Relaxed structures: Li2BaMg2Si2

Films of Li2BaMg2Si2 with (10-10) faces were cut to different thicknesses. Each has the bulk's composition, and bare surfaces. The in-plane lattice was held at the bulk's, and all atoms relaxed.

Li2BaMg2Si2 (R-3m), relaxed in PBEsol:
{"group": "R-3m", "cell": {"a": 4.532, "c": 25.868}, "sites": [["Ba", "3a", 0, 0, 0], ["Li", "6c", 0, 0, 0.43], ["Mg", "6c", 0, 0, 0.1357], ["Si", "6c", 0, 0, 0.2429]]}

The (10-10) surface of Li2BaMg2Si2 (R-3m), 3.9 Å film, relaxed in PBEsol:
21
Lattice="4.5318 0 0 0 25.868 0 0 0 15.6164" pbc="T T F"
Li 2.266 6.011 5.238
Ba 2.266 16.971 6.344
Mg 2.266 13.316 6.524
Mg 2.266 21.252 6.474
Li 2.266 2.702 6.744
Si 0 14.77 7.122
Si 2.266 23.772 7.319
Mg 0 4.916 7.363
Si 2.266 6.248 7.621
Li 0 23.242 7.564
Ba 0 8.623 7.808
Si 2.266 10.997 7.996
Li 0 19.872 8.052
Mg 0 12.329 8.253
Si 2.266 19.342 8.297
Si 0 2.476 8.495
Li 2.266 14.543 8.872
Mg 2.266 3.929 9.093
Mg 2.266 21.861 9.142
Ba 2.266 0.274 9.272
Li 2.266 11.234 10.378

The (10-10) surface of Li2BaMg2Si2 (R-3m), 5.2 Å film, relaxed in PBEsol:
28
Lattice="4.5318 0 0 0 25.868 0 0 0 16.9246" pbc="T T F"
Mg 2.266 21.119 5.68
Li 2.266 5.97 5.829
Li 0 23.387 5.855
Mg 2.266 14.151 6.535
Ba 2.266 17.65 6.706
Li 2.266 2.918 6.881
Si 2.266 23.355 7.147
Si 0 15.289 7.238
Mg 0 4.909 7.462
Li 0 20.756 7.555
Mg 0 12.693 7.762
Ba 0 8.622 7.856
Si 2.266 6.198 8.385
Si 0 23.339 8.432
Si 0 2.425 8.54
Si 2.266 11.152 8.493
Ba 2.266 0.001 9.068
Mg 2.266 21.798 9.162
Li 2.266 13.735 9.369
Mg 2.266 3.714 9.462
Si 2.266 19.202 9.687
Si 0 11.135 9.778
Li 0 5.704 10.043
Ba 0 16.84 10.219
Mg 0 20.34 10.389
Li 0 2.652 11.095
Li 2.266 11.104 11.069
Mg 0 13.372 11.245

The (10-10) surface of Li2BaMg2Si2 (R-3m), 6.5 Å film, relaxed in PBEsol:
35
Lattice="4.5318 0 0 0 25.868 0 0 0 18.2328" pbc="T T F"
Li 2.266 0.403 5.954
Mg 2.266 13.692 6.034
Li 2.266 3.357 6.279
Ba 2.266 17.298 6.293
Mg 2.266 21.239 6.57
Si 2.266 23.785 6.718
Si 0 15.154 6.966
Si 2.266 11.214 7.071
Si 0 2.42 7.473
Mg 0 12.465 7.558
Li 0 19.714 7.769
Li 0 23.372 7.793
Mg 0 5.056 7.992
Ba 0 9.026 8.097
Li 2.266 14.349 8.613
Mg 2.266 3.328 9.004
Si 2.266 19.653 8.968
Ba 2.266 0 9.116
Mg 2.266 22.54 9.229
Si 2.266 6.215 9.265
Li 2.266 11.519 9.62
Ba 0 16.842 10.136
Mg 0 20.812 10.241
Li 0 2.496 10.44
Li 0 6.154 10.464
Mg 0 13.403 10.675
Si 0 23.448 10.759
Si 2.266 14.654 11.162
Si 0 10.714 11.267
Si 2.266 2.083 11.515
Mg 2.266 4.629 11.663
Ba 2.266 8.57 11.94
Li 2.266 22.511 11.954
Mg 2.266 12.176 12.199
Li 2.266 25.465 12.279
